HfWNb2O8 (Pmmm)

HfWNb2O8 was derived from HfWTi2O8 (Pmmm; itself made from TiO2 by substitution) by replacing Ti by Nb.

Method
We optimised the atoms and lattice with plane-wave PBEsol in Quantum ESPRESSO, keeping the symmetry. For comparison we relaxed it with the machine-learned potential MACE-MPA-0 and PBE (VASP).

Computing times, on virtual CPUs of a shared server
Method | k-points | One run
PBEsol (Quantum ESPRESSO) | 10×5×5 | 4.1 min on 8 CPUs
PBE (VASP) | 10×5×5 | not given
MACE-MPA-0 | n/a | under 1 s on 1 CPU
One run is the wall time to compute the 12-atom cell from scratch, at fixed geometry with those k-points, plus any analysis of its bands, orbitals and charges, which differs between methods.

A machine-learned potential finds that this structure, once disturbed, distorts and gains at least 11 meV per atom. The density of states is a broadened average over interpolated bands, and can be 20% or more from the value at the Fermi level itself.

Structure
The crystal is orthorhombic, Pmmm (No. 47), with a = 2.939 Å, b = 6.866 Å, c = 6.966 Å. Its sites are O 2o (1/2, 0.296, 0), 2r (0, 1/2, 0.298), 2p (1/2, 0.216, 1/2), 2q (0, 0, 0.209); Nb 1b (1/2, 0, 0), 1c (0, 0, 1/2); Hf 1e (0, 1/2, 0); W 1h (1/2, 1/2, 1/2).

Stability
At 0 K, MACE-MPA-0 finds it unstable, with imaginary vibration at the zone centre (down to 54i cm⁻¹).

Properties
Formation energy (eV/atom): PBEsol gives −2.602, PBE gives −2.485
Volume per atom (Å³): PBEsol gives 11.71, MACE-MPA-0 gives 12.56, PBE gives 12.23
Bulk modulus (GPa): MACE-MPA-0 gives 190
Density of states within 0.4 eV of E_F (states/eV per atom): PBEsol gives 0.48, PBE gives 0.50

It has no band gap in PBEsol, and the states at the Fermi level are mainly Nb d and W d.